Relaxed structures: CdZn5O6

In CdZn5O6, one O atom in 24 (site 4 of 6) was replaced by P or S. All runs used one cell of 48 atoms, in which the atoms and the lattice relaxed.

CdZn5O6 (P3m1), relaxed in PBE (VASP):
{"group": "P3m1", "cell": {"a": 3.331, "c": 16.362}, "sites": [["Cd", "1a", 0, 0, 0.1627], ["O", "1a", 0, 0, 0.0255], ["O", "1a", 0, 0, 0.3832], ["O", "1a", 0, 0, 0.7044], ["O", "1c", "2/3", "1/3", 0.2241], ["O", "1c", "2/3", "1/3", 0.5438], ["O", "1c", "2/3", "1/3", 0.8649], ["Zn", "1a", 0, 0, 0.5055], ["Zn", "1a", 0, 0, 0.8268], ["Zn", "1c", "2/3", "1/3", 0.345], ["Zn", "1c", "2/3", "1/3", 0.6662], ["Zn", "1c", "2/3", "1/3", 0.9873]]}

P substituting for O (site 4 of 6) in CdZn5O6 (P3m1), 1 in 24, relaxed in PBE (VASP):
{"group": "P3m1", "cell": {"a": 6.697, "c": 16.577}, "sites": [["Cd", "1c", "2/3", "1/3", 0.8407], ["Cd", "3d", 0.1651, 0.3301, 0.8383], ["O", "1a", 0, 0, 0.1337], ["O", "1a", 0, 0, 0.7753], ["O", "1c", "2/3", "1/3", 0.2959], ["O", "1c", "2/3", "1/3", 0.6179], ["O", "1c", "2/3", "1/3", 0.9745], ["O", "3d", 0.0016, 0.5008, 0.4564], ["O", "3d", 0.1664, 0.3327, 0.9739], ["O", "3d", 0.1706, 0.3411, 0.6232], ["O", "3d", 0.1716, 0.3432, 0.2881], ["O", "3d", 0.5008, 0.0016, 0.7799], ["O", "3d", 0.5018, 0.0035, 0.1316], ["P", "1a", 0, 0, 0.4508], ["Zn", "1a", 0, 0, 0.0125], ["Zn", "1a", 0, 0, 0.3148], ["Zn", "1a", 0, 0, 0.6554], ["Zn", "1c", "2/3", "1/3", 0.1733], ["Zn", "1c", "2/3", "1/3", 0.4956], ["Zn", "3d", 0.0033, 0.5016, 0.3321], ["Zn", "3d", 0.1693, 0.3385, 0.1679], ["Zn", "3d", 0.18, 0.3601, 0.5036], ["Zn", "3d", 0.5003, 0.0006, 0.0111], ["Zn", "3d", 0.5024, 0.0048, 0.6614]]}

S substituting for O (site 4 of 6) in CdZn5O6 (P3m1), 1 in 24, relaxed in PBE (VASP):
{"group": "P3m1", "cell": {"a": 6.712, "c": 16.474}, "sites": [["Cd", "1c", "2/3", "1/3", 0.8394], ["Cd", "3d", 0.1655, 0.3309, 0.8377], ["O", "1a", 0, 0, 0.1345], ["O", "1a", 0, 0, 0.7759], ["O", "1c", "2/3", "1/3", 0.2958], ["O", "1c", "2/3", "1/3", 0.6181], ["O", "1c", "2/3", "1/3", 0.9747], ["O", "3d", 0.1664, 0.3327, 0.9743], ["O", "3d", 0.1694, 0.3389, 0.6222], ["O", "3d", 0.1703, 0.3407, 0.29], ["O", "3d", 0.5, 0, 0.4563], ["O", "3d", 0.5006, 0.0011, 0.7794], ["O", "3d", 0.5013, 0.0027, 0.1325], ["S", "1a", 0, 0, 0.4532], ["Zn", "1a", 0, 0, 0.0125], ["Zn", "1a", 0, 0, 0.3155], ["Zn", "1a", 0, 0, 0.655], ["Zn", "1c", "2/3", "1/3", 0.1733], ["Zn", "1c", "2/3", "1/3", 0.495], ["Zn", "3d", 0.002, 0.501, 0.3334], ["Zn", "3d", 0.1691, 0.3382, 0.169], ["Zn", "3d", 0.1807, 0.3614, 0.5012], ["Zn", "3d", 0.5003, 0.0005, 0.0111], ["Zn", "3d", 0.5017, 0.0033, 0.6595]]}
